Relaxed structures: TiNb3C2N2

One point defect at a time was put into TiNb3C2N2: C-on-N antisite; Nb vacancy (next to 4 C and 2 N); N interstitial. The perfect cell has 32 atoms. Its lattice was held, and the atoms relaxed.

TiNb3C2N2 (I4/mmm), relaxed in r2SCAN+D3(BJ)-ATM+SOC:
{"group": "I4/mmm", "cell": {"a": 4.4, "c": 8.796}, "sites": [["C", "4e", 0, 0, 0.256], ["N", "4c", 0, 0.5, 0], ["Nb", "2a", 0, 0, 0], ["Nb", "4d", 0, 0.5, 0.25], ["Ti", "2b", 0, 0, 0.5]]}

A neutral C-on-N antisite in TiNb3C2N2 (I4/mmm), 32-atom cell, relaxed in r2SCAN:
{"group": "Fmmm", "cell": {"a": 8.82, "b": 8.82, "c": 17.628}, "sites": [["C", "4a", 0, 0, 0], ["C", "16m", 0, 0.2493, 0.3778], ["C", "16n", 0.2495, 0, 0.3722], ["N", "4b", 0, 0, 0.5], ["N", "8e", 0.25, 0.25, 0], ["N", "8f", 0.25, 0.25, 0.25], ["N", "8i", 0, 0, 0.2509], ["Nb", "8c", 0, 0.25, 0.25], ["Nb", "8g", 0.2426, 0, 0], ["Nb", "8i", 0, 0, 0.1244], ["Nb", "8i", 0, 0, 0.377], ["Nb", "16j", 0.25, 0.25, 0.1258], ["Ti", "8d", 0.25, 0, 0.25], ["Ti", "8h", 0, 0.2441, 0]]}

A neutral C-on-N antisite in TiNb3C2N2 (I4/mmm), 32-atom cell, relaxed in PBEsol:
{"group": "Fmmm", "cell": {"a": 8.76, "b": 8.76, "c": 17.5}, "sites": [["C", "4a", 0, 0, 0], ["C", "16m", 0, 0.2496, 0.3777], ["C", "16n", 0.2497, 0, 0.3723], ["N", "4b", 0, 0, 0.5], ["N", "8e", 0.25, 0.25, 0], ["N", "8f", 0.25, 0.25, 0.25], ["N", "8i", 0, 0, 0.2509], ["Nb", "8c", 0, 0.25, 0.25], ["Nb", "8g", 0.245, 0, 0], ["Nb", "8i", 0, 0, 0.1245], ["Nb", "8i", 0, 0, 0.3765], ["Nb", "16j", 0.25, 0.25, 0.1256], ["Ti", "8d", 0.25, 0, 0.25], ["Ti", "8h", 0, 0.246, 0]]}

A neutral C-on-N antisite in TiNb3C2N2 (I4/mmm), 32-atom cell, relaxed in r2SCAN+D3(BJ)-ATM+SOC:
{"group": "Fmmm", "cell": {"a": 8.801, "b": 8.801, "c": 17.593}, "sites": [["C", "4a", 0, 0, 0], ["C", "16m", 0, 0.2493, 0.3779], ["C", "16n", 0.2494, 0, 0.3722], ["N", "4b", 0, 0, 0.5], ["N", "8e", 0.25, 0.25, 0], ["N", "8f", 0.25, 0.25, 0.25], ["N", "8i", 0, 0, 0.2509], ["Nb", "8c", 0, 0.25, 0.25], ["Nb", "8g", 0.2426, 0, 0], ["Nb", "8i", 0, 0, 0.1245], ["Nb", "8i", 0, 0, 0.377], ["Nb", "16j", 0.25, 0.25, 0.1258], ["Ti", "8d", 0.25, 0, 0.25], ["Ti", "8h", 0, 0.2438, 0]]}

A neutral Nb vacancy (next to 4 C and 2 N) in TiNb3C2N2 (I4/mmm), 32-atom cell, relaxed in r2SCAN:
{"group": "I-42m", "cell": {"a": 6.236, "c": 17.628}, "sites": [["C", "8i", 0.2482, 0.2482, 0.4984], ["C", "8i", 0.25, 0.25, 0.7527], ["N", "4e", 0, 0, 0.1268], ["N", "4e", 0, 0, 0.3788], ["N", "8h", 0, 0.5, 0.1245], ["Nb", "2b", 0, 0, 0.5], ["Nb", "4c", 0, 0.5, 0], ["Nb", "4d", 0, 0.5, 0.25], ["Nb", "4e", 0, 0, 0.2573], ["Nb", "8i", 0.2362, 0.2362, 0.1223], ["Ti", "8i", 0.2372, 0.2372, 0.8788]]}

A neutral Nb vacancy (next to 4 C and 2 N) in TiNb3C2N2 (I4/mmm), 32-atom cell, relaxed in PBEsol:
{"group": "I-42m", "cell": {"a": 6.194, "c": 17.5}, "sites": [["C", "8i", 0.2496, 0.2496, 0.4983], ["C", "8i", 0.2499, 0.2499, 0.2527], ["N", "4e", 0, 0, 0.1266], ["N", "4e", 0, 0, 0.3786], ["N", "8h", 0, 0.5, 0.1245], ["Nb", "2b", 0, 0, 0.5], ["Nb", "4c", 0, 0.5, 0], ["Nb", "4d", 0, 0.5, 0.25], ["Nb", "4e", 0, 0, 0.2566], ["Nb", "8i", 0.2379, 0.2379, 0.1228], ["Ti", "8i", 0.2383, 0.2383, 0.8781]]}

A neutral Nb vacancy (next to 4 C and 2 N) in TiNb3C2N2 (I4/mmm), 32-atom cell, relaxed in r2SCAN+D3(BJ)-ATM+SOC:
{"group": "I-42m", "cell": {"a": 6.223, "c": 17.593}, "sites": [["C", "8i", 0.2485, 0.2485, 0.4983], ["C", "8i", 0.25, 0.25, 0.7528], ["N", "4e", 0, 0, 0.1266], ["N", "4e", 0, 0, 0.3788], ["N", "8h", 0, 0.5, 0.1245], ["Nb", "2b", 0, 0, 0.5], ["Nb", "4c", 0, 0.5, 0], ["Nb", "4d", 0, 0.5, 0.25], ["Nb", "4e", 0, 0, 0.2572], ["Nb", "8i", 0.2364, 0.2364, 0.1223], ["Ti", "8i", 0.2372, 0.2372, 0.8787]]}

A neutral N interstitial in TiNb3C2N2 (I4/mmm), 32-atom cell, relaxed in r2SCAN:
33
Lattice="4.4098 -4.4098 0 -4.4098 -4.4098 0 -4.4098 0 -8.814" pbc="T T T"
Nb -0.217 -4.627 -8.736
N -1.51 -5.92 -7.627
C -2.2 -6.61 -6.66
Nb -4.423 -6.589 -6.57
Nb -6.589 -4.423 -6.57
C -4.389 -4.389 -6.579
Nb -2.199 -4.291 -6.562
Nb -4.291 -2.199 -6.562
C -2.177 -2.177 -6.614
C 0.063 -4.347 -6.498
Nb -2.225 -6.634 -4.475
N -2.178 -8.797 -4.39
N -4.387 -6.587 -4.39
Ti -4.413 -4.413 -4.416
N -2.19 -4.38 -4.412
Ti 0.041 -4.369 -4.389
N -4.38 -2.19 -4.412
Nb -2.135 -2.135 -4.316
Nb 0.021 -6.585 -2.253
Nb -2.175 -4.389 -2.253
C 0.007 -4.403 -2.25
C -2.178 -6.588 -2.232
C -4.406 -4.406 -2.202
Nb 2.201 -4.391 -2.183
C -2.2 -2.2 -2.151
Nb 0.018 -2.208 -2.183
Ti -2.047 -6.457 -0.051
N 2.165 -4.077 -0.084
Ti -2.493 -2.493 -0.144
N 0.333 -2.245 -0.084
N -0.015 -6.708 -0.017
N -2.298 -4.424 -0.017
Nb 0.043 -4.367 -0.005

A neutral N interstitial in TiNb3C2N2 (I4/mmm), 32-atom cell, relaxed in PBEsol:
33
Lattice="4.38 -4.38 0 -4.38 -4.38 0 -4.38 0 -8.7501" pbc="T T T"
Nb -0.199 -4.579 -8.676
N -1.478 -5.858 -7.579
C -2.177 -6.557 -6.629
C -2.157 -2.157 -6.573
Nb -4.385 -6.543 -6.528
Nb -6.543 -4.385 -6.528
C -4.36 -4.36 -6.527
Nb -2.184 -4.261 -6.51
Nb -4.261 -2.184 -6.51
C 0.063 -4.317 -6.447
N -2.163 -8.737 -4.361
Nb -2.202 -6.582 -4.434
N -4.357 -6.543 -4.361
Ti -4.378 -4.378 -4.376
N -2.174 -4.351 -4.376
Ti 0.035 -4.345 -4.352
N -4.351 -2.174 -4.376
Nb -2.125 -2.125 -4.303
C -2.168 -6.548 -2.208
Nb 0.015 -6.545 -2.23
C -4.379 -4.379 -2.185
Nb -2.165 -4.365 -2.23
C 0.005 -4.375 -2.233
Nb 2.184 -4.361 -2.17
Nb 0.019 -2.196 -2.17
C -2.186 -2.186 -2.148
N 2.134 -4.065 -0.078
Ti -2.463 -2.463 -0.146
N 0.315 -2.246 -0.078
N -0.018 -6.664 -0.015
Ti -2.043 -6.423 -0.041
N -2.284 -4.398 -0.015
Nb 0.028 -4.351 -0.009

A neutral N interstitial in TiNb3C2N2 (I4/mmm), 32-atom cell, relaxed in r2SCAN+D3(BJ)-ATM+SOC:
33
Lattice="4.4003 -4.4003 0 -4.4003 -4.4003 0 -4.4003 0 -8.7963" pbc="T T T"
Nb -0.214 -4.614 -8.72
N -1.504 -5.904 -7.614
Nb -4.412 -6.574 -6.558
C -2.194 -6.594 -6.648
Nb -6.574 -4.412 -6.558
C -4.38 -4.38 -6.565
Nb -2.195 -4.282 -6.55
Nb -4.282 -2.195 -6.55
C -2.172 -2.172 -6.601
C 0.063 -4.337 -6.485
Nb -2.219 -6.619 -4.466
N -2.173 -8.778 -4.381
N -4.378 -6.573 -4.381
Ti -4.405 -4.405 -4.407
N -2.185 -4.371 -4.403
Ti 0.042 -4.358 -4.38
N -4.371 -2.185 -4.403
Nb -2.132 -2.132 -4.309
C -2.174 -6.575 -2.226
Nb 0.021 -6.572 -2.247
C -4.396 -4.396 -2.199
Nb -2.172 -4.379 -2.247
C 0.006 -4.394 -2.246
Nb 2.196 -4.383 -2.177
Nb 0.017 -2.204 -2.177
C -2.196 -2.196 -2.148
N 2.158 -4.069 -0.082
Ti -2.485 -2.485 -0.144
N 0.332 -2.242 -0.082
N -0.014 -6.695 -0.017
Ti -2.043 -6.443 -0.049
N -2.295 -4.415 -0.017
Nb 0.039 -4.362 -0.006
